Tetragonal TmFeNiSi3 from first principles

The starting structure is that of ScNi2Si3 (I4/mmm), with Sc replaced by Tm, and the Ni on one of its sites replaced by Fe.

VASP relaxed the atoms and the lattice in PBE, with PBE PAW potentials (Si, Fe_pv, Ni_pv, Tm_3), a 520 eV cutoff, Gaussian smearing of 0.1 eV and 7×7×7 k-points along the computed cell's own vectors. The spins are collinear and spin–orbit coupling is left out, so no moment has an orbital part. An atom's moment is the part within a sphere round it, so the atoms' moments needn't add up to the cell's. In a test, such moments on V to Ni lay typically 0.2 to 0.4 μB from measured ordered moments. In a test, a search of spin orders like the one below ended with antiparallel spins for three in four known antiferromagnets, and with parallel ones for seven in eight ferromagnets.

Computing times, on virtual CPUs of a shared Intel Xeon server
Method | k-points | Work | Runs | Total CPU time
PBE (VASP) | 7×7×7 | 1 cell of 12 atoms, relaxed | 12 | 4 h
A total includes any relaxation, mostly from another method's geometry, and further runs for band edges, spin states, other properties or references, whose cells and meshes can differ.

The 4f electrons of Tm are frozen in the core, as in Tm³⁺, so no computed moment includes theirs. By Hund's rules the free ion has 7 μB, from spin and orbit together, and a crystal's field can lower that. The PBE formation energy is against the pure elements, each relaxed by the same method, and has no fitted corrections. In a test on known compounds, such values lay typically 0.05 eV per atom from measured enthalpies, and over 0.18 in one case of ten. It doesn't show whether the crystal is stable against other compounds.

The crystal is tetragonal (I4/mmm). Its 12-atom cell in extended XYZ format, in Å:
12
Lattice="0 -3.8263 0 -3.8263 0 0 1.9131 -1.9131 -12.2452" pbc="T T T"
Si 0 -1.913 -1.184
Si -1.913 -3.826 -1.184
Si -1.913 -3.826 -11.061
Si -1.913 -1.913 -4.715
Si 0 -3.826 -7.53
Si 0 -1.913 -11.061
Fe 0 -1.913 -6.123
Fe -1.913 -3.826 -6.123
Ni -1.913 -1.913 -2.395
Ni 0 -3.826 -9.85
Tm 0 -3.826 -3.589
Tm -1.913 -1.913 -8.656

Spin moments in μB, without the 4f electrons of Tm, in the same order of atoms:
PBE: 0.00 0.00 0.00 −0.05 −0.05 0.00 1.59 1.59 −0.01 −0.01 0.01 0.01

Property | Method and value
Net spin moment of the 12-atom cell, without the 4f electrons of Tm | PBE gives 3.14 μB
Formation energy | PBE gives −0.617 eV/atom
Volume | PBE gives 14.94 Å³ per atom

In PBE the state given has parallel spins, and no gap or one of under 0.1 eV. Its spins started with sizes of 3 μB on Fe and 1.5 μB on Ni. The crystal was first relaxed from a start with parallel spins, and two other patterns of signs were then tried at that geometry. The first state is the one given. The nearest other had antiparallel spins that cancel, and lay 7 meV per atom of Fe above it. So small a difference leaves the true order open. The relaxation kept the symmetry of the atoms and their starting spins. Any distortions of under 0.02 Å were then averaged out.